Magnetic moments of Rb4CoNi3F12 (R-3m)

The starting structure is that of Cs4CdNi3F12 (R-3m), with Cd replaced by Co, and Cs replaced by Rb.

VASP relaxed the atoms and the lattice in PBE+U, with PBE PAW potentials (F, Co, Ni_pv, Rb_sv), a 520 eV cutoff, Gaussian smearing of 0.05 eV, U = 3.32 eV on Co d, U = 6.2 eV on Ni d and 5×5×5 k-points along the computed cell's own vectors. r2SCAN was run once at that geometry, with no U, from the same starting spins. The spins are collinear and spin–orbit coupling is left out, so no moment has an orbital part. An atom's moment is the part within a sphere round it, so the atoms' moments needn't add up to the cell's. In a test, such moments on V to Ni lay typically 0.2 to 0.4 μB from measured ordered moments. In a test, a search of spin orders like the one below ended with antiparallel spins for three in four known antiferromagnets, and with parallel ones for seven in eight ferromagnets.

Computing times, on virtual CPUs of a shared Intel Xeon server
Method | k-points | Work | Runs | Total CPU time
PBE+U (VASP) | 5×5×5 | 1 cell of 20 atoms, relaxed | 12 | 25 h
r2SCAN (VASP) | 5×5×5 | 1 cell of 20 atoms, fixed geometry | 1 | 8.6 h
A total includes any relaxation, mostly from another method's geometry, and further runs for band edges, spin states, other properties or references, whose cells and meshes can differ.

The PBE+U formation energy is against the pure elements, each relaxed by the same method but with no U on Co or Ni. It includes the fitted corrections of Wang et al. (2021) that the Materials Project uses: −0.462 eV for each F, −1.638 eV for each Co and −2.541 eV for each Ni. In a test on known compounds, such values lay typically 0.05 eV per atom from measured enthalpies, and over 0.18 in one case of ten. It doesn't show whether the crystal is stable against other compounds.

The crystal is trigonal (R-3m). Its 20-atom cell in JSON:
{"lattice_angstrom": [[-5.9763, 0.0, 0.0], [2.9881, -5.1756, 0.0], [2.9881, 1.7252, 9.8397]], "species": ["F", "F", "F", "F", "F", "F", "F", "F", "F", "F", "F", "F", "Co", "Ni", "Ni", "Ni", "Rb", "Rb", "Rb", "Rb"], "fractional": [[0.7621, 0.1591, 0.3657], [0.7621, 0.6056, 0.3657], [0.9125, 0.7078, 0.1177], [0.0875, 0.2947, 0.8807], [0.9125, 0.2072, 0.1177], [0.2378, 0.8434, 0.6328], [0.0875, 0.7953, 0.8807], [0.2378, 0.397, 0.6328], [0.7914, 0.397, 0.6328], [0.4119, 0.2072, 0.1177], [0.588, 0.7953, 0.8807], [0.2086, 0.6056, 0.3657], [0.0, 0.0013, 0.9992], [0.817, 0.4098, 0.2248], [0.1829, 0.5927, 0.7736], [0.0, 0.5013, 0.4992], [0.4271, 0.7148, 0.1399], [0.7436, 0.8731, 0.6146], [0.5729, 0.2877, 0.8586], [0.2564, 0.1295, 0.3838]]}

Spin moments in μB, in the same order of atoms:
PBE+U: 0.05 0.05 0.00 0.00 0.00 0.05 0.00 0.05 0.05 0.00 0.00 0.05 −2.78 1.82 1.82 1.82 0.00 0.00 0.00 0.00
r2SCAN: 0.08 0.08 0.00 0.00 0.00 0.08 0.00 0.08 0.08 0.00 0.00 0.08 −2.73 1.74 1.74 1.74 0.00 0.00 0.00 0.00

Net spin moment of the 20-atom cell: PBE+U gives 3.00 μB, r2SCAN gives 3.00 μB
Formation energy: PBE+U gives −2.646 eV/atom
Volume: PBE+U gives 15.22 Å³ per atom

In PBE+U the state given has antiparallel spins that don't cancel, and a gap at the computed k-points. Its spins started with sizes of 4 μB on Co and 3 μB on Ni. The crystal was first relaxed from a start with parallel spins, and two other patterns of signs were then tried at that geometry. The lower lay 22 meV per atom of Co or Ni below the first state, so it was relaxed in its turn and was taken further. The first had parallel spins, with a net moment of 9.00 μB for this cell. An order that wasn't tried may lie lower. While the symmetry was kept, the lowest of these states had partly filled d levels and no gap. So it was relaxed again with no symmetry, which lets the d orbitals fill otherwise. That lowered it by 45 meV per atom, and gave the structure and values here. The orders weren't compared again. Any distortions of under 0.02 Å were then averaged out.